Relaxed structures: CuMoSe4

In CuMoSe4, every Cu atom was replaced by Fe, Co or Pb. Each began in the structure of CuMoSe4, and the atoms and the lattice relaxed within its symmetry.

CuMoSe4 (P-1), relaxed in PBEsol (our DFT code):
{"group": "P-1", "cell": {"a": 5.507, "b": 6.081, "c": 7.251, "alpha": 85.09, "beta": 80.97, "gamma": 85.99}, "sites": [["Cu", "2i", 0.0583, 0.7516, 0.6538], ["Mo", "2i", 0.4806, 0.7821, 0.1137], ["Se", "2i", 0.2067, 0.9455, 0.8984], ["Se", "2i", 0.2219, 0.4409, 0.1062], ["Se", "2i", 0.2584, 0.9633, 0.3879], ["Se", "2i", 0.3279, 0.4326, 0.6097]]}

CuMoSe4 (P-1), relaxed in BEEF-vdW (VASP):
{"group": "P-1", "cell": {"a": 5.723, "b": 6.229, "c": 7.48, "alpha": 84.7, "beta": 79.93, "gamma": 85.75}, "sites": [["Cu", "2i", 0.0578, 0.7478, 0.6542], ["Mo", "2i", 0.4774, 0.7867, 0.1119], ["Se", "2i", 0.2148, 0.9471, 0.9002], ["Se", "2i", 0.2345, 0.4391, 0.1072], ["Se", "2i", 0.25, 0.9571, 0.3814], ["Se", "2i", 0.3322, 0.431, 0.6082]]}

CuMoSe4 (P-1), relaxed in r2SCAN (our DFT code):
{"group": "P-1", "cell": {"a": 5.632, "b": 6.14, "c": 7.401, "alpha": 84.66, "beta": 79.65, "gamma": 85.63}, "sites": [["Cu", "2i", 0.0623, 0.7546, 0.6573], ["Mo", "2i", 0.4776, 0.7835, 0.1121], ["Se", "2i", 0.2137, 0.9469, 0.9003], ["Se", "2i", 0.2291, 0.4374, 0.1099], ["Se", "2i", 0.249, 0.9585, 0.3821], ["Se", "2i", 0.3313, 0.4364, 0.6104]]}

CuMoSe4 (P-1), relaxed in HSE06 (our DFT code):
{"group": "P-1", "cell": {"a": 5.6, "b": 6.123, "c": 7.408, "alpha": 84.03, "beta": 79.23, "gamma": 85.67}, "sites": [["Cu", "2i", 0.0609, 0.7496, 0.6557], ["Mo", "2i", 0.4757, 0.7862, 0.1129], ["Se", "2i", 0.2085, 0.9482, 0.903], ["Se", "2i", 0.2344, 0.4374, 0.1066], ["Se", "2i", 0.2507, 0.9603, 0.3786], ["Se", "2i", 0.3333, 0.4326, 0.61]]}

FeMoSe4 (P2/c), relaxed in BEEF-vdW (VASP):
{"group": "P2/c", "cell": {"a": 5.36, "b": 7.017, "c": 6.087, "beta": 90.85}, "sites": [["Fe", "2e", 0, 0.3778, 0.25], ["Mo", "2f", 0.5, 0.1055, 0.75], ["Se", "4g", 0.21, 0.1233, 0.0734], ["Se", "4g", 0.2649, 0.3953, 0.5659]]}

FeMoSe4 (P2/c), relaxed in r2SCAN (our DFT code):
{"group": "P2/c", "cell": {"a": 5.265, "b": 6.939, "c": 6.051, "beta": 90.76}, "sites": [["Fe", "2e", 0, 0.376, 0.25], ["Mo", "2f", 0.5, 0.1077, 0.75], ["Se", "4g", 0.2092, 0.1227, 0.0739], ["Se", "4g", 0.2657, 0.396, 0.5648]]}

FeMoSe4 (P2/c), relaxed in HSE06 (our DFT code):
{"group": "P2/c", "cell": {"a": 5.128, "b": 6.87, "c": 6.078, "beta": 90.65}, "sites": [["Fe", "2e", 0, 0.3754, 0.25], ["Mo", "2f", 0.5, 0.1072, 0.75], ["Se", "4g", 0.2006, 0.1187, 0.0684], ["Se", "4g", 0.283, 0.3991, 0.5571]]}

CoMoSe4 (P2/c), relaxed in BEEF-vdW (VASP):
{"group": "P2/c", "cell": {"a": 5.397, "b": 7.0, "c": 6.108, "beta": 91.22}, "sites": [["Co", "2e", 0, 0.3761, 0.25], ["Mo", "2f", 0.5, 0.1076, 0.75], ["Se", "4g", 0.21, 0.1214, 0.0698], ["Se", "4g", 0.2659, 0.3969, 0.5675]]}

CoMoSe4 (P2/c), relaxed in r2SCAN (our DFT code):
{"group": "P2/c", "cell": {"a": 5.332, "b": 6.919, "c": 6.049, "beta": 91.2}, "sites": [["Co", "2e", 0, 0.3749, 0.25], ["Mo", "2f", 0.5, 0.1094, 0.75], ["Se", "4g", 0.2103, 0.1216, 0.0708], ["Se", "4g", 0.2634, 0.3966, 0.568]]}

CoMoSe4 (P2/c), relaxed in HSE06 (our DFT code):
{"group": "P2/c", "cell": {"a": 5.32, "b": 6.867, "c": 5.974, "beta": 91.43}, "sites": [["Co", "2e", 0, 0.376, 0.25], ["Mo", "2f", 0.5, 0.1059, 0.75], ["Se", "4g", 0.2073, 0.1219, 0.0694], ["Se", "4g", 0.2637, 0.3964, 0.57]]}

PbMoSe4 (P-1), relaxed in BEEF-vdW (VASP):
{"group": "P-1", "cell": {"a": 6.565, "b": 7.053, "c": 7.953, "alpha": 107.52, "beta": 102.87, "gamma": 100.91}, "sites": [["Mo", "2i", 0.2001, 0.4643, 0.082], ["Pb", "2i", 0.2999, 0.7966, 0.7128], ["Se", "2i", 0.0167, 0.6852, 0.2469], ["Se", "2i", 0.0993, 0.1491, 0.1542], ["Se", "2i", 0.4705, 0.387, 0.5896], ["Se", "2i", 0.4934, 0.2552, 0.9453]]}

PbMoSe4 (P-1), relaxed in r2SCAN (our DFT code):
{"group": "P-1", "cell": {"a": 6.52, "b": 6.946, "c": 7.87, "alpha": 107.94, "beta": 103.08, "gamma": 101.08}, "sites": [["Mo", "2i", 0.2017, 0.4667, 0.0823], ["Pb", "2i", 0.2957, 0.7919, 0.7132], ["Se", "2i", 0.0172, 0.6861, 0.2485], ["Se", "2i", 0.0956, 0.1477, 0.1523], ["Se", "2i", 0.4713, 0.3849, 0.5865], ["Se", "2i", 0.4924, 0.2515, 0.9445]]}

PbMoSe4 (P-1), relaxed in HSE06 (our DFT code):
{"group": "P-1", "cell": {"a": 6.446, "b": 6.965, "c": 7.9, "alpha": 107.38, "beta": 103.59, "gamma": 101.28}, "sites": [["Mo", "2i", 0.2019, 0.4646, 0.0791], ["Pb", "2i", 0.3043, 0.7917, 0.7174], ["Se", "2i", 0.0234, 0.6838, 0.2445], ["Se", "2i", 0.0913, 0.142, 0.1495], ["Se", "2i", 0.4669, 0.3909, 0.5895], ["Se", "2i", 0.4872, 0.2538, 0.9425]]}
